Computed properties of Pb2Sb2O4BrCl (Amm2)

Pb2Sb2O4BrCl was derived from PbSbO2Br (Cmcm) by replacing 50% of the Br by Cl in an ordered pattern.

Method
r2SCAN: meta-GGA DFT (our DFT code), gave the structure
HSE06: hybrid DFT (VASP), at the r2SCAN geometry
PBEsol: plane-wave DFT (our DFT code), relaxed for itself

Computing times, on virtual CPUs of a shared AMD EPYC server
Method | k-points | One run
r2SCAN (our DFT code) | 5×5×5 | 75 s on 1 CPU
PBEsol (our DFT code) | 5×5×5 | 41 s on 1 CPU
rSCAN (VASP) | 5×5×5 | not given
TPSSh (VASP) | 3×3×3 | not given
HSE06 (VASP) | 3×3×3 | not given
One run is the wall time to compute the 10-atom cell from scratch, at fixed geometry with those k-points, plus any analysis of its bands, orbitals and charges, which differs between methods.

Spin-orbit coupling is left out of the properties listed below, though the crystal holds Pb and Sb. The formation energy's elemental references include the Br2 molecule.

Structure
The crystal is orthorhombic (Amm2). Its primitive cell in POSCAR format:
Pb2Sb2O4BrCl
1.0
2.8336 -6.3086 0
2.8336 6.3086 0
0 0 5.4812
O Cl Br Sb Pb
4 1 1 2 2
Direct
0.2752 0.2749 0.0001
0.7251 0.7248 0.0001
0.7251 0.7248 0.4999
0.2752 0.2749 0.4999
0.2411 0.7589 0.25
0.7552 0.2448 0.75
0.5771 0.4229 0.25
0.4235 0.5765 0.75
0.887 0.113 0.25
0.1155 0.8845 0.75

Stability
At 0 K, r2SCAN finds no imaginary vibration at the zone centre.

Properties
Property | r2SCAN | HSE06 | PBEsol
Band gap (eV) | 2.37 | 2.82 | 1.82
Formation energy (eV/atom) | −1.419 | n/a | −1.320
Volume per atom (Å³) | 19.60 | n/a | 18.94
Mean static permittivity | 27.4 | n/a | 27.3
Bulk modulus (GPa) | n/a | n/a | 54
Harmonic-mean electron mass (m_e) | 0.333 | n/a | 0.299

In r2SCAN the conduction edge is mainly Pb p and Sb p.